Relaxed structures: YZnAsO

In YZnAsO, every Y atom was replaced by Sc, La or Lu. Each began in the structure of YZnAsO, and the atoms and the lattice relaxed within its symmetry.

YZnAsO (R-3m), relaxed in BLYP (SIESTA):
{"group": "R-3m", "cell": {"a": 4.044, "c": 31.477}, "sites": [["As", "6c", 0, 0, 0.3901], ["O", "6c", 0, 0, 0.1937], ["Y", "6c", 0, 0, 0.1223], ["Zn", "6c", 0, 0, 0.3042]]}

ScZnAsO (R-3m), relaxed in PBEsol (our DFT code):
{"group": "R-3m", "cell": {"a": 3.79, "c": 29.449}, "sites": [["As", "6c", 0, 0, 0.3944], ["O", "6c", 0, 0, 0.1934], ["Sc", "6c", 0, 0, 0.1248], ["Zn", "6c", 0, 0, 0.306]]}

ScZnAsO (R-3m), relaxed in r2SCAN (our DFT code):
{"group": "R-3m", "cell": {"a": 3.822, "c": 29.604}, "sites": [["As", "6c", 0, 0, 0.3938], ["O", "6c", 0, 0, 0.193], ["Sc", "6c", 0, 0, 0.1248], ["Zn", "6c", 0, 0, 0.3053]]}

ScZnAsO (R-3m), relaxed in r2SCAN+D3(BJ) (our DFT code):
{"group": "R-3m", "cell": {"a": 3.799, "c": 29.462}, "sites": [["As", "6c", 0, 0, 0.3939], ["O", "6c", 0, 0, 0.1932], ["Sc", "6c", 0, 0, 0.1246], ["Zn", "6c", 0, 0, 0.3056]]}

ScZnAsO (R-3m), relaxed in BLYP (SIESTA):
{"group": "R-3m", "cell": {"a": 3.914, "c": 30.067}, "sites": [["As", "6c", 0, 0, 0.3945], ["O", "6c", 0, 0, 0.1929], ["Sc", "6c", 0, 0, 0.1251], ["Zn", "6c", 0, 0, 0.3047]]}

LaZnAsO (R-3m), relaxed in r2SCAN (our DFT code):
{"group": "R-3m", "cell": {"a": 4.102, "c": 32.09}, "sites": [["As", "6c", 0, 0, 0.3858], ["La", "6c", 0, 0, 0.1196], ["O", "6c", 0, 0, 0.1941], ["Zn", "6c", 0, 0, 0.3044]]}

LaZnAsO (R-3m), relaxed in r2SCAN+D3(BJ) (our DFT code):
{"group": "R-3m", "cell": {"a": 4.083, "c": 31.921}, "sites": [["As", "6c", 0, 0, 0.3858], ["La", "6c", 0, 0, 0.1194], ["O", "6c", 0, 0, 0.1942], ["Zn", "6c", 0, 0, 0.3046]]}

LaZnAsO (R-3m), relaxed in BLYP (SIESTA):
{"group": "R-3m", "cell": {"a": 4.194, "c": 32.86}, "sites": [["As", "6c", 0, 0, 0.3859], ["La", "6c", 0, 0, 0.1202], ["O", "6c", 0, 0, 0.1939], ["Zn", "6c", 0, 0, 0.3036]]}

LuZnAsO (R-3m), relaxed in PBEsol (our DFT code):
{"group": "R-3m", "cell": {"a": 3.871, "c": 30.272}, "sites": [["As", "6c", 0, 0, 0.3914], ["Lu", "6c", 0, 0, 0.1224], ["O", "6c", 0, 0, 0.194], ["Zn", "6c", 0, 0, 0.3055]]}

LuZnAsO (R-3m), relaxed in r2SCAN (our DFT code):
{"group": "R-3m", "cell": {"a": 3.896, "c": 30.476}, "sites": [["As", "6c", 0, 0, 0.3909], ["Lu", "6c", 0, 0, 0.1225], ["O", "6c", 0, 0, 0.1938], ["Zn", "6c", 0, 0, 0.305]]}

LuZnAsO (R-3m), relaxed in r2SCAN+D3(BJ) (our DFT code):
{"group": "R-3m", "cell": {"a": 3.876, "c": 30.321}, "sites": [["As", "6c", 0, 0, 0.391], ["Lu", "6c", 0, 0, 0.1223], ["O", "6c", 0, 0, 0.1939], ["Zn", "6c", 0, 0, 0.3053]]}

LuZnAsO (R-3m), relaxed in BLYP (SIESTA):
{"group": "R-3m", "cell": {"a": 3.992, "c": 31.108}, "sites": [["As", "6c", 0, 0, 0.3914], ["Lu", "6c", 0, 0, 0.1227], ["O", "6c", 0, 0, 0.1937], ["Zn", "6c", 0, 0, 0.3048]]}

ScZnAsO (R-3m), held on the lattice of YZnAsO, relaxed in HSE06 (our DFT code):
{"group": "R-3m", "cell": {"a": 3.957, "c": 30.922}, "sites": [["As", "6c", 0, 0, 0.3938], ["O", "6c", 0, 0, 0.1911], ["Sc", "6c", 0, 0, 0.1268], ["Zn", "6c", 0, 0, 0.3019]]}

ScZnAsO (R-3m), held on the lattice of YZnAsO, relaxed in PBEsol (our DFT code):
{"group": "R-3m", "cell": {"a": 3.92, "c": 30.626}, "sites": [["As", "6c", 0, 0, 0.3936], ["O", "6c", 0, 0, 0.1919], ["Sc", "6c", 0, 0, 0.1263], ["Zn", "6c", 0, 0, 0.3039]]}

ScZnAsO (R-3m), held on the lattice of YZnAsO, relaxed in r2SCAN (our DFT code):
{"group": "R-3m", "cell": {"a": 3.949, "c": 30.894}, "sites": [["As", "6c", 0, 0, 0.3933], ["O", "6c", 0, 0, 0.1914], ["Sc", "6c", 0, 0, 0.1265], ["Zn", "6c", 0, 0, 0.3024]]}

ScZnAsO (R-3m), held on the lattice of YZnAsO, relaxed in r2SCAN+D3(BJ) (our DFT code):
{"group": "R-3m", "cell": {"a": 3.93, "c": 30.735}, "sites": [["As", "6c", 0, 0, 0.3933], ["O", "6c", 0, 0, 0.1917], ["Sc", "6c", 0, 0, 0.1262], ["Zn", "6c", 0, 0, 0.3031]]}

ScZnAsO (R-3m), held on the lattice of YZnAsO, relaxed in BLYP (SIESTA):
{"group": "R-3m", "cell": {"a": 4.044, "c": 31.475}, "sites": [["As", "6c", 0, 0, 0.3951], ["O", "6c", 0, 0, 0.1912], ["Sc", "6c", 0, 0, 0.1272], ["Zn", "6c", 0, 0, 0.2973]]}
